Relaxed structures: Cs2PtCl3F3

One point defect at a time was put into Cs2PtCl3F3: Cl vacancy (site 2 of 2); Pt vacancy; Cl-on-Pt antisite. The perfect cell has 36 atoms. Its lattice was held, and the atoms relaxed.

Cs2PtCl3F3 (Fmm2), relaxed in PBEsol:
{"group": "Fmm2", "cell": {"a": 9.265, "b": 10.203, "c": 9.757}, "sites": [["Cl", "4a", 0, 0, 0.2309], ["Cl", "8d", 0.2488, 0, 0.996], ["Cs", "8b", 0.25, 0.25, 0.2486], ["F", "4a", 0, 0, 0.7948], ["F", "8c", 0, 0.1922, 0.9939], ["Pt", "4a", 0, 0, 0.9972]]}

A neutral Cl vacancy (site 2 of 2) in Cs2PtCl3F3 (Fmm2), 36-atom cell, spin-polarized, relaxed in r2SCAN:
{"group": "Imm2", "cell": {"a": 10.364, "b": 18.435, "c": 9.881}, "sites": [["Cl", "2a", 0, 0, 0.2689], ["Cl", "4d", 0, 0.1259, 0.501], ["Cl", "4d", 0, 0.1309, 0.0126], ["Cl", "4d", 0, 0.2537, 0.7771], ["Cl", "4d", 0, 0.3747, 0.4851], ["Cl", "4d", 0, 0.3829, 0.0112], ["Cs", "8e", 0.2396, 0.3815, 0.7473], ["Cs", "8e", 0.246, 0.1243, 0.7516], ["F", "2a", 0, 0, 0.701], ["F", "2b", 0, 0.5, 0.7111], ["F", "4c", 0.1895, 0, 0.5047], ["F", "4c", 0.1908, 0.5, 0.4918], ["F", "4d", 0, 0.2582, 0.2089], ["F", "8e", 0.1893, 0.2565, 0.0134], ["Pt", "2a", 0, 0, 0.5008], ["Pt", "2b", 0, 0.5, 0.4954], ["Pt", "4d", 0, 0.2565, 0.0099]]}

A neutral Cl vacancy (site 2 of 2) in Cs2PtCl3F3 (Fmm2), 36-atom cell, spin-polarized, relaxed in PBEsol:
{"group": "Imm2", "cell": {"a": 10.203, "b": 18.53, "c": 9.757}, "sites": [["Cl", "2a", 0, 0, 0.267], ["Cl", "4d", 0, 0.1245, 0.5006], ["Cl", "4d", 0, 0.1315, 0.0117], ["Cl", "4d", 0, 0.2536, 0.7752], ["Cl", "4d", 0, 0.3763, 0.4852], ["Cl", "4d", 0, 0.3805, 0.0111], ["Cs", "8e", 0.2394, 0.3817, 0.7473], ["Cs", "8e", 0.2456, 0.1255, 0.7518], ["F", "2a", 0, 0, 0.7032], ["F", "2b", 0, 0.5, 0.7142], ["F", "4c", 0.1923, 0, 0.5043], ["F", "4c", 0.1934, 0.5, 0.4919], ["F", "4d", 0, 0.2571, 0.2112], ["F", "8e", 0.1921, 0.2556, 0.0129], ["Pt", "2a", 0, 0, 0.5006], ["Pt", "2b", 0, 0.5, 0.4961], ["Pt", "4d", 0, 0.2557, 0.0096]]}

A neutral Pt vacancy in Cs2PtCl3F3 (Fmm2), 36-atom cell, relaxed in r2SCAN (doubtful: the cell's symmetry or starting geometry may have kept it from a lower structure):
{"group": "Imm2", "cell": {"a": 10.364, "b": 18.435, "c": 9.881}, "sites": [["Cl", "2a", 0, 0, 0.7592], ["Cl", "2b", 0, 0.5, 0.9588], ["Cl", "4d", 0, 0.1259, 0.9892], ["Cl", "4d", 0, 0.131, 0.5104], ["Cl", "4d", 0, 0.2558, 0.2761], ["Cl", "4d", 0, 0.3753, 0.9648], ["Cl", "4d", 0, 0.3828, 0.5155], ["Cs", "8e", 0.2213, 0.3925, 0.2489], ["Cs", "8e", 0.2399, 0.1284, 0.2386], ["F", "2a", 0, 0, 0.1913], ["F", "2b", 0, 0.5, 0.2458], ["F", "4c", 0.1764, 0.5, 0.9567], ["F", "4c", 0.1894, 0, 0.9952], ["F", "4d", 0, 0.2576, 0.708], ["F", "8e", 0.1893, 0.2567, 0.5124], ["Pt", "2a", 0, 0, 0.9909], ["Pt", "4d", 0, 0.2566, 0.5097]]}

A neutral Pt vacancy in Cs2PtCl3F3 (Fmm2), 36-atom cell, relaxed in PBEsol (doubtful: the cell's symmetry or starting geometry may have kept it from a lower structure):
{"group": "Imm2", "cell": {"a": 10.203, "b": 18.53, "c": 9.757}, "sites": [["Cl", "2a", 0, 0, 0.9581], ["Cl", "2b", 0, 0.5, 0.7554], ["Cl", "4d", 0, 0.1172, 0.5158], ["Cl", "4d", 0, 0.1229, 0.9645], ["Cl", "4d", 0, 0.2426, 0.2749], ["Cl", "4d", 0, 0.3662, 0.5111], ["Cl", "4d", 0, 0.3755, 0.9877], ["Cs", "8e", 0.2194, 0.1058, 0.2507], ["Cs", "8e", 0.2392, 0.3692, 0.2389], ["F", "2a", 0, 0, 0.2481], ["F", "2b", 0, 0.5, 0.1918], ["F", "4c", 0.1787, 0, 0.9556], ["F", "4c", 0.1922, 0.5, 0.993], ["F", "4d", 0, 0.2405, 0.7109], ["F", "8e", 0.1921, 0.2417, 0.5123], ["Pt", "2b", 0, 0.5, 0.9891], ["Pt", "4d", 0, 0.2419, 0.5099]]}

A neutral Cl-on-Pt antisite in Cs2PtCl3F3 (Fmm2), 36-atom cell, spin-polarized, relaxed in r2SCAN (doubtful: the cell's symmetry or starting geometry may have kept it from a lower structure):
{"group": "Imm2", "cell": {"a": 10.364, "b": 18.435, "c": 9.881}, "sites": [["Cl", "2a", 0, 0, 0.0103], ["Cl", "2a", 0, 0, 0.781], ["Cl", "2b", 0, 0.5, 0.7721], ["Cl", "4d", 0, 0.1254, 0.5049], ["Cl", "4d", 0, 0.1539, 0.9939], ["Cl", "4d", 0, 0.2501, 0.272], ["Cl", "4d", 0, 0.3741, 0.0052], ["Cl", "4d", 0, 0.3773, 0.501], ["Cs", "8e", 0.2467, 0.3697, 0.7491], ["Cs", "8e", 0.247, 0.1285, 0.7496], ["F", "2a", 0, 0, 0.1957], ["F", "2b", 0, 0.5, 0.204], ["F", "4c", 0.1745, 0, 0.0144], ["F", "4c", 0.1894, 0.5, 0.008], ["F", "4d", 0, 0.253, 0.7032], ["F", "8e", 0.1893, 0.2514, 0.5066], ["Pt", "2b", 0, 0.5, 0.0044], ["Pt", "4d", 0, 0.2515, 0.5031]]}

A neutral Cl-on-Pt antisite in Cs2PtCl3F3 (Fmm2), 36-atom cell, spin-polarized, relaxed in PBEsol (doubtful: the cell's symmetry or starting geometry may have kept it from a lower structure):
{"group": "Imm2", "cell": {"a": 10.203, "b": 18.53, "c": 9.757}, "sites": [["Cl", "2a", 0, 0, 0.0082], ["Cl", "2a", 0, 0, 0.7772], ["Cl", "2b", 0, 0.5, 0.7708], ["Cl", "4d", 0, 0.1267, 0.5038], ["Cl", "4d", 0, 0.1494, 0.9988], ["Cl", "4d", 0, 0.25, 0.2691], ["Cl", "4d", 0, 0.3756, 0.0061], ["Cl", "4d", 0, 0.3758, 0.5006], ["Cs", "8e", 0.2457, 0.1293, 0.7511], ["Cs", "8e", 0.2458, 0.3692, 0.7499], ["F", "2a", 0, 0, 0.1949], ["F", "2b", 0, 0.5, 0.207], ["F", "4c", 0.1767, 0, 0.0117], ["F", "4c", 0.1922, 0.5, 0.0083], ["F", "4d", 0, 0.2526, 0.705], ["F", "8e", 0.1921, 0.2512, 0.5055], ["Pt", "2b", 0, 0.5, 0.0049], ["Pt", "4d", 0, 0.2514, 0.5021]]}
